Relaxed structures: TiV2

Films of TiV2 with (110) faces were cut to different thicknesses. Each has the bulk's composition, and bare surfaces. The in-plane lattice was held at the bulk's, and all atoms relaxed.

TiV2 (I4/mmm), relaxed in PBEsol:
{"group": "I4/mmm", "cell": {"a": 3.038, "c": 9.219}, "sites": [["Ti", "2a", 0, 0, 0], ["V", "4e", 0, 0, 0.3167]]}

TiV2 (I4/mmm), relaxed in r2SCAN+D3(BJ)-ATM:
{"group": "I4/mmm", "cell": {"a": 3.06, "c": 9.239}, "sites": [["Ti", "2a", 0, 0, 0], ["V", "4e", 0, 0, 0.3157]]}

The (110) surface of TiV2 (I4/mmm), 4.3 Å film, relaxed in r2SCAN:
6
Lattice="5.1227 -0.0103 0 -1.8354 3.9392 0 0 0 15.1479" pbc="T T F"
Ti -0.918 1.97 6.521
V 1.49 0.694 6.686
V 1.797 3.234 6.686
V 2.715 1.265 8.462
V 0.573 2.664 8.462
Ti 0 0 8.627

The (110) surface of TiV2 (I4/mmm), 4.3 Å film, relaxed in PBEsol:
6
Lattice="5.0853 -0.0001 0 -1.8143 3.8938 0 0 0 15.1479" pbc="T T F"
Ti -0.907 1.947 6.524
V 1.481 0.69 6.674
V 1.79 3.204 6.674
V 2.697 1.257 8.473
V 0.574 2.637 8.473
Ti 0 0 8.624

The (110) surface of TiV2 (I4/mmm), 4.3 Å film, relaxed in r2SCAN+D3(BJ)-ATM:
6
Lattice="5.101 -0.0102 0 -1.8276 3.9224 0 0 0 15.1479" pbc="T T F"
Ti -0.914 1.961 6.521
V 1.488 0.693 6.671
V 1.785 3.219 6.671
V 2.699 1.258 8.477
V 0.574 2.655 8.477
Ti 0 0 8.627

The (110) surface of TiV2 (I4/mmm), 6.4 Å film, relaxed in r2SCAN:
9
Lattice="5.1227 -0.0103 0 -1.8354 3.9392 0 0 0 17.2957" pbc="T T F"
V 1.562 0.728 6.62
Ti -0.918 1.97 6.558
V 1.725 3.201 6.62
Ti 0 0 8.648
V 2.754 1.283 8.648
V 0.533 2.645 8.648
V 1.562 0.728 10.676
Ti -0.918 1.97 10.737
V 1.725 3.201 10.676

The (110) surface of TiV2 (I4/mmm), 6.4 Å film, relaxed in PBEsol:
9
Lattice="5.0853 -0.0001 0 -1.8143 3.8938 0 0 0 17.2957" pbc="T T F"
V 1.525 0.711 6.639
Ti -0.907 1.947 6.563
V 1.746 3.183 6.639
Ti 0 0 8.648
V 2.736 1.275 8.648
V 0.536 2.619 8.648
V 1.525 0.711 10.656
Ti -0.907 1.947 10.733
V 1.746 3.183 10.656

The (110) surface of TiV2 (I4/mmm), 6.4 Å film, relaxed in r2SCAN+D3(BJ)-ATM:
9
Lattice="5.101 -0.0102 0 -1.8276 3.9224 0 0 0 17.2957" pbc="T T F"
V 1.552 0.723 6.62
Ti -0.914 1.961 6.556
V 1.721 3.189 6.62
Ti 0 0 8.648
V 2.743 1.278 8.648
V 0.531 2.634 8.648
V 1.552 0.723 10.676
Ti -0.914 1.961 10.74
V 1.721 3.189 10.676

The (110) surface of TiV2 (I4/mmm), 8.6 Å film, relaxed in r2SCAN:
12
Lattice="5.1227 -0.0103 0 -1.8354 3.9392 0 0 0 19.4436" pbc="T T F"
Ti -0.918 1.97 6.532
V 1.549 0.722 6.627
V 1.738 3.207 6.627
Ti 0 0 8.628
V 2.697 1.257 8.603
V 0.59 2.672 8.603
V 1.507 0.702 10.84
Ti -0.918 1.97 10.816
V 1.78 3.226 10.84
V 2.655 1.237 12.816
V 0.632 2.692 12.816
Ti 0 0 12.911

The (110) surface of TiV2 (I4/mmm), 8.6 Å film, relaxed in PBEsol:
12
Lattice="5.0853 -0.0001 0 -1.8143 3.8938 0 0 0 19.4436" pbc="T T F"
Ti -0.907 1.947 6.547
V 1.524 0.71 6.66
V 1.747 3.183 6.66
Ti 0 0 8.643
V 2.689 1.253 8.616
V 0.582 2.641 8.616
V 1.489 0.694 10.828
Ti -0.907 1.947 10.8
V 1.782 3.2 10.828
V 2.654 1.237 12.784
V 0.617 2.657 12.784
Ti 0 0 12.897

The (110) surface of TiV2 (I4/mmm), 8.6 Å film, relaxed in r2SCAN+D3(BJ)-ATM:
12
Lattice="5.101 -0.0102 0 -1.8276 3.9224 0 0 0 19.4436" pbc="T T F"
Ti -0.914 1.961 6.536
V 1.54 0.718 6.632
V 1.733 3.194 6.632
Ti 0 0 8.634
V 2.687 1.252 8.61
V 0.586 2.66 8.61
V 1.5 0.699 10.833
Ti -0.914 1.961 10.81
V 1.774 3.213 10.833
V 2.647 1.233 12.812
V 0.627 2.679 12.812
Ti 0 0 12.908

The (110) surface of TiV2 (I4/mmm), 10.7 Å film, relaxed in r2SCAN:
15
Lattice="5.1227 -0.0103 0 -1.8354 3.9392 0 0 0 21.5915" pbc="T T F"
Ti -0.918 1.97 6.501
V 1.546 0.72 6.617
V 1.742 3.209 6.617
Ti 0 0 8.625
V 2.718 1.267 8.579
V 0.569 2.662 8.579
V 1.624 0.757 10.796
Ti -0.918 1.97 10.796
V 1.663 3.172 10.796
Ti 0 0 12.966
V 2.718 1.267 13.012
V 0.569 2.662 13.012
V 1.546 0.72 14.975
V 1.742 3.209 14.975
Ti -0.918 1.97 15.09

The (110) surface of TiV2 (I4/mmm), 10.7 Å film, relaxed in PBEsol:
15
Lattice="5.0853 -0.0001 0 -1.8143 3.8938 0 0 0 21.5915" pbc="T T F"
Ti -0.907 1.947 6.53
V 1.518 0.707 6.666
V 1.753 3.186 6.666
V 2.704 1.26 8.614
V 0.567 2.634 8.614
Ti 0 0 8.657
V 1.572 0.732 10.796
Ti -0.907 1.947 10.796
V 1.699 3.161 10.796
Ti 0 0 12.935
V 2.704 1.26 12.977
V 0.567 2.634 12.977
V 1.518 0.707 14.925
V 1.753 3.186 14.925
Ti -0.907 1.947 15.062

The (110) surface of TiV2 (I4/mmm), 10.7 Å film, relaxed in r2SCAN+D3(BJ)-ATM:
15
Lattice="5.101 -0.0102 0 -1.8276 3.9224 0 0 0 21.5915" pbc="T T F"
Ti -0.914 1.961 6.508
V 1.537 0.716 6.627
V 1.737 3.196 6.627
Ti 0 0 8.638
V 2.707 1.261 8.593
V 0.566 2.651 8.593
V 1.607 0.749 10.796
Ti -0.914 1.961 10.796
V 1.666 3.163 10.796
Ti 0 0 12.953
V 2.707 1.261 12.998
V 0.566 2.651 12.998
V 1.537 0.716 14.964
V 1.737 3.196 14.964
Ti -0.914 1.961 15.084
